Relaxed structures: Mg3Rh3Ge

In Mg3Rh3Ge, every Rh atom was replaced by Cu, Pt or Au. Each began in the structure of Mg3Rh3Ge, and the atoms and the lattice relaxed within its symmetry.

Mg3Rh3Ge (R-3m), relaxed in optB86b-vdW (VASP):
{"group": "R-3m", "cell": {"a": 8.497, "c": 5.419}, "sites": [["Ge", "3b", 0, 0, 0.5], ["Mg", "9d", 0, 0.5, 0.5], ["Rh", "9e", 0, 0.5, 0]]}

Mg3Rh3Ge (R-3m), relaxed in mBEEF (VASP):
{"group": "R-3m", "cell": {"a": 8.41, "c": 5.409}, "sites": [["Ge", "3b", 0, 0, 0.5], ["Mg", "9d", 0, 0.5, 0.5], ["Rh", "9e", 0, 0.5, 0]]}

Mg3Rh3Ge (R-3m), relaxed in LAK (VASP):
{"group": "R-3m", "cell": {"a": 8.567, "c": 5.461}, "sites": [["Ge", "3b", 0, 0, 0.5], ["Mg", "9d", 0, 0.5, 0.5], ["Rh", "9e", 0, 0.5, 0]]}

Mg3Rh3Ge (R-3m), relaxed in HSE06 (our DFT code):
{"group": "R-3m", "cell": {"a": 8.425, "c": 5.417}, "sites": [["Ge", "3b", 0, 0, 0.5], ["Mg", "9d", 0, 0.5, 0.5], ["Rh", "9e", 0, 0.5, 0]]}

Mg3Rh3Ge (R-3m), relaxed in AM05 (SIESTA):
{"group": "R-3m", "cell": {"a": 8.479, "c": 5.414}, "sites": [["Ge", "3b", 0, 0, 0.5], ["Mg", "9d", 0, 0.5, 0.5], ["Rh", "9e", 0, 0.5, 0]]}

Mg3Cu3Ge (R-3m), relaxed in PBEsol (our DFT code):
{"group": "R-3m", "cell": {"a": 8.531, "c": 5.433}, "sites": [["Cu", "9e", 0, 0.5, 0], ["Ge", "3b", 0, 0, 0.5], ["Mg", "9d", 0, 0.5, 0.5]]}

Mg3Cu3Ge (R-3m), relaxed in optB86b-vdW (VASP):
{"group": "R-3m", "cell": {"a": 8.619, "c": 5.457}, "sites": [["Cu", "9e", 0, 0.5, 0], ["Ge", "3b", 0, 0, 0.5], ["Mg", "9d", 0, 0.5, 0.5]]}

Mg3Cu3Ge (R-3m), relaxed in mBEEF (VASP):
{"group": "R-3m", "cell": {"a": 8.526, "c": 5.439}, "sites": [["Cu", "9e", 0, 0.5, 0], ["Ge", "3b", 0, 0, 0.5], ["Mg", "9d", 0, 0.5, 0.5]]}

Mg3Cu3Ge (R-3m), relaxed in HSE06 (our DFT code):
{"group": "R-3m", "cell": {"a": 8.667, "c": 5.468}, "sites": [["Cu", "9e", 0, 0.5, 0], ["Ge", "3b", 0, 0, 0.5], ["Mg", "9d", 0, 0.5, 0.5]]}

Mg3Cu3Ge (R-3m), relaxed in AM05 (SIESTA):
{"group": "R-3m", "cell": {"a": 8.567, "c": 5.432}, "sites": [["Cu", "9e", 0, 0.5, 0], ["Ge", "3b", 0, 0, 0.5], ["Mg", "9d", 0, 0.5, 0.5]]}

Mg3Pt3Ge (R-3m), relaxed in PBEsol (our DFT code):
{"group": "R-3m", "cell": {"a": 8.648, "c": 5.513}, "sites": [["Ge", "3b", 0, 0, 0.5], ["Mg", "9d", 0, 0.5, 0.5], ["Pt", "9e", 0, 0.5, 0]]}

Mg3Pt3Ge (R-3m), relaxed in optB86b-vdW (VASP):
{"group": "R-3m", "cell": {"a": 8.723, "c": 5.526}, "sites": [["Ge", "3b", 0, 0, 0.5], ["Mg", "9d", 0, 0.5, 0.5], ["Pt", "9e", 0, 0.5, 0]]}

Mg3Pt3Ge (R-3m), relaxed in mBEEF (VASP):
{"group": "R-3m", "cell": {"a": 8.602, "c": 5.478}, "sites": [["Ge", "3b", 0, 0, 0.5], ["Mg", "9d", 0, 0.5, 0.5], ["Pt", "9e", 0, 0.5, 0]]}

Mg3Pt3Ge (R-3m), relaxed in HSE06 (our DFT code):
{"group": "R-3m", "cell": {"a": 8.669, "c": 5.534}, "sites": [["Ge", "3b", 0, 0, 0.5], ["Mg", "9d", 0, 0.5, 0.5], ["Pt", "9e", 0, 0.5, 0]]}

Mg3Pt3Ge (R-3m), relaxed in AM05 (SIESTA):
{"group": "R-3m", "cell": {"a": 8.697, "c": 5.517}, "sites": [["Ge", "3b", 0, 0, 0.5], ["Mg", "9d", 0, 0.5, 0.5], ["Pt", "9e", 0, 0.5, 0]]}

Mg3Au3Ge (R-3m), relaxed in PBEsol (our DFT code):
{"group": "R-3m", "cell": {"a": 9.041, "c": 5.67}, "sites": [["Au", "9e", 0, 0.5, 0], ["Ge", "3b", 0, 0, 0.5], ["Mg", "9d", 0, 0.5, 0.5]]}

Mg3Au3Ge (R-3m), relaxed in optB86b-vdW (VASP):
{"group": "R-3m", "cell": {"a": 9.129, "c": 5.679}, "sites": [["Au", "9e", 0, 0.5, 0], ["Ge", "3b", 0, 0, 0.5], ["Mg", "9d", 0, 0.5, 0.5]]}

Mg3Au3Ge (R-3m), relaxed in mBEEF (VASP):
{"group": "R-3m", "cell": {"a": 8.978, "c": 5.657}, "sites": [["Au", "9e", 0, 0.5, 0], ["Ge", "3b", 0, 0, 0.5], ["Mg", "9d", 0, 0.5, 0.5]]}

Mg3Au3Ge (R-3m), relaxed in LAK (VASP):
{"group": "R-3m", "cell": {"a": 9.201, "c": 5.762}, "sites": [["Au", "9e", 0, 0.5, 0], ["Ge", "3b", 0, 0, 0.5], ["Mg", "9d", 0, 0.5, 0.5]]}

Mg3Au3Ge (R-3m), relaxed in HSE06 (our DFT code):
{"group": "R-3m", "cell": {"a": 9.119, "c": 5.704}, "sites": [["Au", "9e", 0, 0.5, 0], ["Ge", "3b", 0, 0, 0.5], ["Mg", "9d", 0, 0.5, 0.5]]}

Mg3Au3Ge (R-3m), relaxed in AM05 (SIESTA):
{"group": "R-3m", "cell": {"a": 9.086, "c": 5.682}, "sites": [["Au", "9e", 0, 0.5, 0], ["Ge", "3b", 0, 0, 0.5], ["Mg", "9d", 0, 0.5, 0.5]]}

Mg3Pt3Ge (R-3m), held on the lattice of Mg3Rh3Ge, relaxed in r2SCAN (our DFT code):
{"group": "R-3m", "cell": {"a": 8.457, "c": 5.41}, "sites": [["Ge", "3b", 0, 0, 0.5], ["Mg", "9d", 0, 0.5, 0.5], ["Pt", "9e", 0, 0.5, 0]]}

Mg3Pt3Ge (R-3m), held on the lattice of Mg3Rh3Ge, relaxed in PBEsol (our DFT code):
{"group": "R-3m", "cell": {"a": 8.428, "c": 5.404}, "sites": [["Ge", "3b", 0, 0, 0.5], ["Mg", "9d", 0, 0.5, 0.5], ["Pt", "9e", 0, 0.5, 0]]}

Mg3Pt3Ge (R-3m), held on the lattice of Mg3Rh3Ge, relaxed in optB86b-vdW (VASP):
{"group": "R-3m", "cell": {"a": 8.497, "c": 5.419}, "sites": [["Ge", "3b", 0, 0, 0.5], ["Mg", "9d", 0, 0.5, 0.5], ["Pt", "9e", 0, 0.5, 0]]}

Mg3Pt3Ge (R-3m), held on the lattice of Mg3Rh3Ge, relaxed in mBEEF (VASP):
{"group": "R-3m", "cell": {"a": 8.41, "c": 5.409}, "sites": [["Ge", "3b", 0, 0, 0.5], ["Mg", "9d", 0, 0.5, 0.5], ["Pt", "9e", 0, 0.5, 0]]}

Mg3Pt3Ge (R-3m), held on the lattice of Mg3Rh3Ge, relaxed in HSE06 (our DFT code):
{"group": "R-3m", "cell": {"a": 8.425, "c": 5.417}, "sites": [["Ge", "3b", 0, 0, 0.5], ["Mg", "9d", 0, 0.5, 0.5], ["Pt", "9e", 0, 0.5, 0]]}

Mg3Pt3Ge (R-3m), held on the lattice of Mg3Rh3Ge, relaxed in AM05 (SIESTA):
{"group": "R-3m", "cell": {"a": 8.479, "c": 5.414}, "sites": [["Ge", "3b", 0, 0, 0.5], ["Mg", "9d", 0, 0.5, 0.5], ["Pt", "9e", 0, 0.5, 0]]}
